Crystal record: HfSn3Zr4S16 (C2/m)

This crystal was built from HfZrS4 (P2/m; itself made from HfS2 by substitution) by replacing 75% of the Hf by Sn in an ordered pattern.

Structure relaxed by PBE+D3(BJ) in the program VASP. Relaxed separately: the machine-learned potential PET-MAD-S 1.6+D3(BJ).

Computing times, on virtual CPUs of a shared server
Method | k-points | One run
PBE+D3(BJ) (VASP) | 3×3×3 | 5 min on 4 CPUs
PET-MAD-S 1.6+D3(BJ) | n/a | under 1 s on 1 CPU
One run is the wall time to compute the 24-atom cell from scratch, at fixed geometry with those k-points, plus any analysis of its bands, orbitals and charges, which differs between methods.

The formation energy's elemental references include the S8 molecule.

Property | PBE+D3(BJ) | PET-MAD-S 1.6+D3(BJ)
Band gap (eV) | 0.03 | n/a
Formation energy (eV/atom) | −1.183 | −1.380
Volume per atom (Å³) | 22.26 | 22.94
Bulk modulus (GPa) | n/a | 35

At 0 K, PET-MAD-S 1.6+D3(BJ) finds no imaginary vibration at the zone centre. Its PBE+D3(BJ) energy of mixing from HfZrS4 and SnZrS4 in the P2/m structure is +7 meV/atom.

The crystal is monoclinic, C2/m (No. 12), with a = 11.550 Å, b = 14.565 Å, c = 8.513 Å, β = 131.8°. Its sites are S 8j (0.0392, 0.1240, 0.327), 8j (0.0471, 0.3759, 0.337), 8j (0.2048, 0.2482, 0.165), 4i (0.2132, 0, 0.172), 4i (0.7021, 0, 0.165); Zr 8j (0.2609, 0.1248, 0.008); Sn 4h (0, 0.2478, 1/2), 2c (0, 0, 1/2); Hf 2d (0, 1/2, 1/2). Hf has 6 S at 2.54 to 2.55 Å; Zr has 6 S at 2.54 to 2.64 Å; Sn has 6 S at 2.55 to 2.63 Å.